Relaxed structures: V2O5

In V2O5, one O atom in 20 (1-fold site) was replaced by H, Ge or Br. All runs used one cell of 28 atoms, in which the atoms and the lattice relaxed.

H substituting for O (1-fold site) in V2O5 (Pmmn), 1 in 20, spin-polarized, relaxed in PBEsol:
28
Lattice="0.0342 4.2585 3.5604 -0.0342 -4.2585 3.5604 11.512 0.0861 0" pbc="T T T"
O 2.031 0.019 1.747
O 9.453 0.008 1.726
O 7.47 2.076 1.725
O 5.756 0.073 1.781
V 4.051 0.499 1.76
V 7.486 0.496 1.753
O 4.047 2.082 1.829
O 3.647 -4.107 3.524
O 1.636 -2.128 3.524
O 9.9 -1.997 3.524
V 1.705 -0.515 3.524
V 9.809 -0.418 3.524
O 0.035 -0.01 3.524
O 3.626 -0.003 3.524
O 7.852 0.041 3.524
O 9.777 2.165 3.524
H 1.964 2.629 3.524
V 9.712 3.743 3.524
O 0.046 4.015 3.524
V 1.699 4.227 3.524
O 7.832 4.26 3.524
O 4.047 2.082 5.219
O 2.031 0.019 5.301
O 9.453 0.008 5.323
O 5.756 0.073 5.268
V 4.051 0.499 5.288
V 7.486 0.496 5.296
O 7.47 2.076 5.323

Ge substituting for O (1-fold site) in V2O5 (Pmmn), 1 in 20, spin-polarized, relaxed in PBEsol:
28
Lattice="0.0102 4.409 3.549 -0.0102 -4.409 3.549 11.6506 0.0252 0" pbc="T T T"
O 5.812 0.058 1.736
V 7.594 0.49 1.742
O 2.039 0.039 1.768
O 9.527 0.021 1.75
V 4.133 0.338 1.811
O 7.528 2.067 1.757
O 3.982 2.041 2.073
V 1.55 -3.961 3.513
O 1.695 -2.208 3.513
O 9.876 -2.09 3.513
V 1.61 -0.472 3.513
V 9.798 -0.512 3.513
O 3.748 -0.251 3.513
O 11.611 -0.081 3.513
O 7.873 -0.046 3.513
O 9.948 2.346 3.513
Ge 2.84 2.485 3.513
V 9.815 3.921 3.513
O 3.703 4.363 3.513
O 7.914 4.381 3.513
O 3.982 2.041 4.953
V 4.133 0.338 5.215
O 2.039 0.039 5.258
O 9.527 0.021 5.275
O 5.812 0.058 5.29
V 7.594 0.49 5.284
O 7.528 2.067 5.269
O 11.59 0.033 7.062

Ge substituting for O (1-fold site) in V2O5 (Pmmn), 1 in 20, spin-polarized, relaxed in r2SCAN:
28
Lattice="0.0324 4.4634 3.5597 -0.0324 -4.4634 3.5597 11.6589 0.0843 0" pbc="T T T"
O 5.821 0.099 1.7
V 7.574 0.515 1.738
O 9.534 0.023 1.779
V 4.125 0.412 1.843
O 7.542 2.088 1.782
O 2.055 0.147 1.871
O 4.002 2.115 2.122
V 1.523 -4.023 3.523
O 1.682 -2.19 3.523
O 9.863 -2.082 3.523
V 1.583 -0.487 3.523
V 9.739 -0.512 3.523
O 3.811 -0.252 3.523
O 7.863 -0.063 3.523
O 11.621 -0.063 3.523
O 9.993 2.4 3.523
Ge 2.9 2.623 3.523
V 9.857 3.97 3.523
O 7.961 4.468 3.523
O 4.002 2.115 4.925
O 2.055 0.147 5.176
V 4.125 0.412 5.204
O 9.534 0.023 5.268
O 5.821 0.099 5.347
V 7.574 0.515 5.309
O 7.542 2.088 5.265
O 3.672 0.001 7.083
O 11.607 0.07 7.083

Br substituting for O (1-fold site) in V2O5 (Pmmn), 1 in 20, spin-polarized, relaxed in PBEsol:
28
Lattice="-0.0679 5.3337 3.5585 0.0679 -5.3337 3.5585 11.2509 -0.2113 0" pbc="T T T"
O 2.06 -0.21 1.728
O 5.652 -0.05 1.711
O 9.269 -0.095 1.751
V 3.976 0.46 1.764
V 7.358 0.505 1.755
O 3.987 2.032 1.815
O 7.287 2.072 1.777
O 3.622 -5.292 3.522
O 7.744 -5.321 3.522
O 1.631 -2.283 3.522
O 9.478 -2.268 3.522
V 1.713 -0.71 3.522
V 9.544 -0.697 3.522
O 0.039 -0.129 3.522
O 3.613 -0.091 3.522
O 7.651 -0.028 3.522
Br 1.261 2.588 3.522
O 9.493 3.163 3.522
V 9.458 4.731 3.522
V 1.616 4.803 3.522
O 3.987 2.032 5.229
O 2.06 -0.21 5.317
O 5.652 -0.05 5.334
O 9.269 -0.095 5.293
V 3.976 0.46 5.28
V 7.358 0.505 5.289
O 7.287 2.072 5.267
O 0.085 0.027 7.081
